Relaxed structures: CoBiAsO5

One point defect at a time was put into CoBiAsO5: O vacancy (site 1 of 5); Co-on-As antisite; Li interstitial. The perfect cell has 32 atoms. Its lattice was held, and the atoms relaxed.

CoBiAsO5 (P-1), spin-polarized, relaxed in r2SCAN+rVV10:
{"group": "P-1", "cell": {"a": 5.209, "b": 6.801, "c": 6.804, "alpha": 109.88, "beta": 108.83, "gamma": 95.88}, "sites": [["As", "2i", 0.3473, 0.3169, 0.6123], ["Bi", "2i", 0.0801, 0.2607, 0.0206], ["Co", "2i", 0.333, 0.8706, 0.7293], ["O", "2i", 0.0838, 0.281, 0.3693], ["O", "2i", 0.2265, 0.1546, 0.7219], ["O", "2i", 0.2711, 0.0064, 0.0476], ["O", "2i", 0.3611, 0.7452, 0.4211], ["O", "2i", 0.4281, 0.5797, 0.794]]}

A neutral O vacancy (site 1 of 5) in CoBiAsO5 (P-1), 32-atom cell, spin-polarized, relaxed in r2SCAN:
31
Lattice="3.1707 -2.6748 5.8994 -2.8308 4.1277 6.0367 -4.4976 -6.7937 -0.0175" pbc="T T T"
O -2.229 -4.456 1.199
O -1.669 -1.767 1.685
As -2.387 -3.181 2.322
O -4.024 -2.888 2.558
O -2.546 -6.608 3.438
As -4.252 -6.239 3.421
O -1.53 -3.573 3.725
Co -4.9 -2.876 4.391
Co 0.347 -2.779 4.352
O -0.358 -0.85 4.35
O -4.324 -4.957 4.672
Bi -2.382 -4.43 5.727
O -3.403 -2.581 5.692
O 1.858 -2.558 5.754
Bi -1.051 -7.717 5.938
Bi -3.033 2.435 5.925
Bi -1.829 -0.974 6.037
O -0.771 -2.775 6.179
O -6.019 -2.731 6.339
O 0.214 -0.419 7.27
Co 0.674 -2.555 7.518
O -3.755 -4.495 7.603
Co -4.49 -2.511 7.66
O -2.607 -1.78 8.185
As 0.027 0.923 8.314
O -1.605 1.238 8.548
O -0.136 -2.514 9.35
As -1.761 -2.137 9.591
O -3.642 -6.207 9.744
O -2.487 -3.542 10.277
O -1.879 -0.849 10.7

A neutral O vacancy (site 1 of 5) in CoBiAsO5 (P-1), 32-atom cell, spin-polarized, relaxed in r2SCAN+rVV10:
31
Lattice="3.1117 -2.6251 5.8294 -2.8146 4.1197 6.0156 -4.4912 -6.7801 -0.0268" pbc="T T T"
O -2.233 -4.441 1.162
O -1.661 -1.755 1.684
As -2.398 -3.174 2.289
O -4.036 -2.87 2.516
O -2.542 -6.596 3.434
As -4.249 -6.202 3.388
O -1.548 -3.575 3.693
Co 0.307 -2.758 4.29
O -0.388 -0.837 4.289
Co -4.901 -2.862 4.358
O -4.33 -4.939 4.65
O -3.411 -2.552 5.641
Bi -2.372 -4.396 5.708
O 1.804 -2.52 5.677
Bi -1.151 -7.654 5.832
Bi -2.992 2.42 5.934
Bi -1.868 -0.94 5.964
O -0.802 -2.738 6.133
O -6.014 -2.716 6.313
O 0.212 -0.384 7.187
Co 0.646 -2.496 7.461
O -3.764 -4.445 7.555
Co -4.492 -2.474 7.614
O -2.619 -1.723 8.112
As 0 0.948 8.238
O -1.638 1.257 8.448
O -0.163 -2.474 9.297
As -1.791 -2.091 9.525
O -3.682 -6.176 9.664
O -2.536 -3.5 10.178
O -1.917 -0.809 10.637

A neutral Co-on-As antisite in CoBiAsO5 (P-1), 32-atom cell, spin-polarized, relaxed in r2SCAN:
32
Lattice="3.1707 -2.6748 5.8994 -2.8308 4.1277 6.0367 -4.4976 -6.7937 -0.0175" pbc="T T T"
O -2.288 -4.482 1.261
O -1.7 -1.798 1.643
O -0.697 0.93 2.1
As -2.416 -3.174 2.357
O -4.04 -2.84 2.627
O -2.456 -6.564 3.277
Co -4.237 -6.279 3.579
O -1.557 -3.57 3.767
Co 0.285 -2.823 4.348
Co -4.928 -2.925 4.441
O -0.424 -0.991 4.358
O -4.304 -4.798 4.727
O 1.84 -2.617 5.582
Bi -2.438 -4.401 5.81
O -3.4 -2.508 5.774
Bi -3.071 2.383 5.861
Bi -1.164 -7.783 6.055
Bi -1.791 -0.952 6.067
O -6.012 -2.767 6.324
O -0.712 -2.77 6.318
O 0.181 -0.294 7.205
Co 0.794 -2.503 7.532
O -3.813 -4.412 7.646
Co -4.515 -2.422 7.666
O -2.628 -1.783 8.208
As -0.008 0.976 8.325
O -1.644 1.257 8.585
O -0.117 -2.456 9.324
As -1.763 -2.207 9.595
O -3.631 -6.211 9.71
O -2.414 -3.613 10.29
O -1.895 -0.894 10.693

A neutral Co-on-As antisite in CoBiAsO5 (P-1), 32-atom cell, spin-polarized, relaxed in PBEsol:
32
Lattice="3.2455 -2.7084 5.9381 -2.7559 4.023 5.9291 -4.5101 -6.7338 -0.002" pbc="T T T"
O -2.205 -4.42 1.207
O -1.675 -1.735 1.662
O -0.713 0.919 2.115
As -2.385 -3.143 2.352
O -4.038 -2.861 2.6
O -2.478 -6.497 3.055
Co -4.187 -6.29 3.537
O -1.52 -3.533 3.779
O -0.321 -1.071 4.344
Co -4.878 -2.994 4.425
Co 0.352 -2.861 4.41
O -4.223 -4.779 4.668
O 1.926 -2.613 5.615
Bi -2.339 -4.453 5.752
O -3.393 -2.543 5.794
Bi -3.029 2.286 5.763
Bi -1.697 -0.993 6.044
Bi -1.067 -7.752 6.202
O -0.652 -2.851 6.286
O -5.899 -2.834 6.28
O 0.277 -0.408 7.147
Co -4.359 -2.48 7.482
Co 0.863 -2.501 7.531
O -3.685 -4.461 7.614
O -2.602 -1.86 8.168
As 0.128 0.869 8.303
O -1.528 1.12 8.575
O -0.055 -2.511 9.296
As -1.717 -2.298 9.564
O -3.481 -6.3 9.689
O -2.339 -3.731 10.253
O -1.847 -0.971 10.681

A neutral Co-on-As antisite in CoBiAsO5 (P-1), 32-atom cell, spin-polarized, relaxed in r2SCAN+rVV10:
32
Lattice="3.1117 -2.6251 5.8294 -2.8146 4.1197 6.0156 -4.4912 -6.7801 -0.0268" pbc="T T T"
O -2.294 -4.464 1.225
O -1.701 -1.783 1.641
O -0.686 0.949 2.085
As -2.431 -3.165 2.327
O -4.057 -2.829 2.583
O -2.441 -6.539 3.292
Co -4.227 -6.252 3.556
O -1.578 -3.573 3.734
Co 0.251 -2.807 4.287
O -0.46 -0.985 4.29
Co -4.925 -2.923 4.412
O -4.308 -4.782 4.71
O 1.791 -2.572 5.512
O -3.402 -2.487 5.711
Bi -2.425 -4.375 5.785
Bi -1.238 -7.71 5.943
Bi -3.03 2.377 5.876
Bi -1.837 -0.92 5.981
O -5.999 -2.753 6.297
O -0.746 -2.735 6.271
O 0.157 -0.26 7.117
Co 0.754 -2.444 7.466
O -3.823 -4.368 7.595
Co -4.523 -2.395 7.632
O -2.646 -1.725 8.136
As -0.041 0.999 8.247
O -1.681 1.287 8.488
O -0.144 -2.414 9.269
As -1.793 -2.156 9.526
O -3.672 -6.183 9.627
O -2.453 -3.569 10.197
O -1.931 -0.852 10.631

A neutral Li interstitial in CoBiAsO5 (P-1), 32-atom cell, spin-polarized, relaxed in r2SCAN:
33
Lattice="3.1707 -2.6748 5.8994 -2.8308 4.1277 6.0367 -4.4976 -6.7937 -0.0175" pbc="T T T"
O -2.192 -4.496 1.259
O -1.547 -1.831 1.622
O -4.91 -5.958 2.247
As -2.338 -3.171 2.321
O -3.97 -2.826 2.539
Li -0.032 -1.517 2.602
O -2.482 -6.456 3.493
As -4.116 -6.139 3.741
O -1.505 -3.492 3.766
Co -4.817 -2.736 4.396
O -0.325 -0.792 4.358
Co 0.352 -2.92 4.583
O -4.348 -4.836 4.791
O 1.991 -2.571 5.635
O -3.331 -2.507 5.715
Bi -2.931 2.427 5.667
Bi -2.206 -4.305 5.841
Bi -1.061 -7.749 6.069
Bi -1.854 -0.905 6.168
O -5.926 -2.734 6.292
O -0.776 -2.714 6.339
O 0.221 -0.242 7.164
Co 0.856 -2.433 7.444
O -3.706 -4.353 7.637
Co -4.444 -2.434 7.628
O -2.592 -1.661 8.227
As 0.071 1.035 8.27
O -1.555 1.308 8.607
O -0.07 -2.368 9.35
O -3.53 -6.17 9.638
As -1.71 -2.122 9.604
O -2.446 -3.51 10.255
O -1.851 -0.864 10.759

A neutral Li interstitial in CoBiAsO5 (P-1), 32-atom cell, spin-polarized, relaxed in PBEsol:
33
Lattice="3.2455 -2.7084 5.9381 -2.7559 4.023 5.9291 -4.5101 -6.7338 -0.002" pbc="T T T"
O -2.132 -4.455 1.207
O -1.516 -1.77 1.627
As -2.288 -3.147 2.326
O -0.457 0.833 2.267
Li 0.106 -1.509 2.498
O -3.939 -2.859 2.576
O -2.465 -6.389 3.456
As -4.116 -6.118 3.745
O -1.397 -3.495 3.754
O -0.273 -0.881 4.319
Co -4.796 -2.814 4.419
Co 0.424 -2.921 4.583
O -4.36 -4.846 4.859
Bi -2.883 2.3 5.514
O 2.028 -2.585 5.642
O -3.257 -2.511 5.658
Bi -2.152 -4.347 5.792
Bi -0.99 -7.731 6.163
Bi -1.778 -0.945 6.174
O -5.913 -2.848 6.275
O -0.672 -2.778 6.32
O 0.394 -0.367 7.089
Co 0.933 -2.473 7.422
Co -4.361 -2.442 7.51
O -3.624 -4.36 7.587
O -2.538 -1.78 8.18
As 0.22 0.927 8.209
O -1.438 1.12 8.553
O 0.037 -2.36 9.311
O -3.37 -6.196 9.602
As -1.634 -2.212 9.571
O -2.312 -3.635 10.249
O -1.82 -0.939 10.739

A neutral Li interstitial in CoBiAsO5 (P-1), 32-atom cell, spin-polarized, relaxed in r2SCAN+rVV10:
33
Lattice="3.1117 -2.6251 5.8294 -2.8146 4.1197 6.0156 -4.4912 -6.7801 -0.0268" pbc="T T T"
O -2.191 -4.471 1.219
O -1.552 -1.805 1.61
O -4.897 -5.931 2.225
As -2.346 -3.153 2.286
O -3.982 -2.808 2.49
Li -0.03 -1.45 2.552
O -2.48 -6.428 3.487
As -4.117 -6.112 3.726
O -1.533 -3.488 3.735
O -0.342 -0.785 4.322
Co -4.817 -2.735 4.36
Co 0.303 -2.896 4.525
O -4.364 -4.817 4.779
O 1.939 -2.522 5.548
O -3.341 -2.49 5.667
Bi -2.899 2.417 5.666
Bi -2.203 -4.285 5.822
Bi -1.135 -7.679 5.968
Bi -1.896 -0.875 6.09
O -5.922 -2.725 6.269
O -0.806 -2.677 6.294
O 0.203 -0.213 7.079
Co 0.819 -2.376 7.376
O -3.718 -4.313 7.588
Co -4.437 -2.404 7.583
O -2.609 -1.606 8.16
As 0.04 1.053 8.194
O -1.589 1.324 8.521
O -0.096 -2.338 9.298
O -3.559 -6.151 9.549
As -1.739 -2.08 9.536
O -2.495 -3.471 10.156
O -1.89 -0.835 10.699
